Relaxed structures: CoNi

The crystal structure of CoNi was changed from P4/nmm to CsCl type, C2/m or CuPt type. The composition was held, and the atoms and the lattice relaxed within each structure's symmetry.

CoNi (P4/nmm), spin-polarized, relaxed in r2SCAN (our DFT code):
{"group": "P4/nmm", "origin": 2, "cell": {"a": 2.473, "c": 6.947}, "sites": [["Co", "2c", 0.25, 0.25, 0.876], ["Ni", "2c", 0.25, 0.25, 0.3735]]}

CoNi (P4/nmm), spin-polarized, relaxed in optB86b-vdW (VASP):
{"group": "P4/nmm", "origin": 2, "cell": {"a": 2.455, "c": 7.009}, "sites": [["Co", "2c", 0.25, 0.25, 0.8762], ["Ni", "2c", 0.25, 0.25, 0.3729]]}

CoNi (Pm-3m), spin-polarized, unstable to distortion according to a learned potential, relaxed in r2SCAN (our DFT code):
{"group": "Pm-3m", "cell": {"a": 2.8}, "sites": [["Co", "1a", 0, 0, 0], ["Ni", "1b", 0.5, 0.5, 0.5]]}

CoNi (Pm-3m), spin-polarized, unstable to distortion according to a learned potential, relaxed in optB86b-vdW (VASP):
{"group": "Pm-3m", "cell": {"a": 2.78}, "sites": [["Co", "1a", 0, 0, 0], ["Ni", "1b", 0.5, 0.5, 0.5]]}

CoNi (C2/m), spin-polarized, relaxed in r2SCAN (our DFT code):
{"group": "C2/m", "cell": {"a": 9.107, "b": 2.44, "c": 4.336, "beta": 118.25}, "sites": [["Co", "4i", 0.1238, 0, 0.2854], ["Ni", "4i", 0.1242, 0.5, 0.7863]]}

CoNi (C2/m), spin-polarized, relaxed in optB86b-vdW (VASP):
{"group": "C2/m", "cell": {"a": 9.073, "b": 2.461, "c": 4.299, "beta": 118.02}, "sites": [["Co", "4i", 0.1256, 0, 0.2911], ["Ni", "4i", 0.1237, 0.5, 0.7904]]}

CoNi (R-3m), spin-polarized, relaxed in r2SCAN (our DFT code):
{"group": "R-3m", "cell": {"a": 2.454, "c": 12.205}, "sites": [["Co", "3a", 0, 0, 0], ["Ni", "3b", 0, 0, 0.5]]}

CoNi (R-3m), spin-polarized, relaxed in optB86b-vdW (VASP):
{"group": "R-3m", "cell": {"a": 2.456, "c": 12.14}, "sites": [["Co", "3a", 0, 0, 0], ["Ni", "3b", 0, 0, 0.5]]}
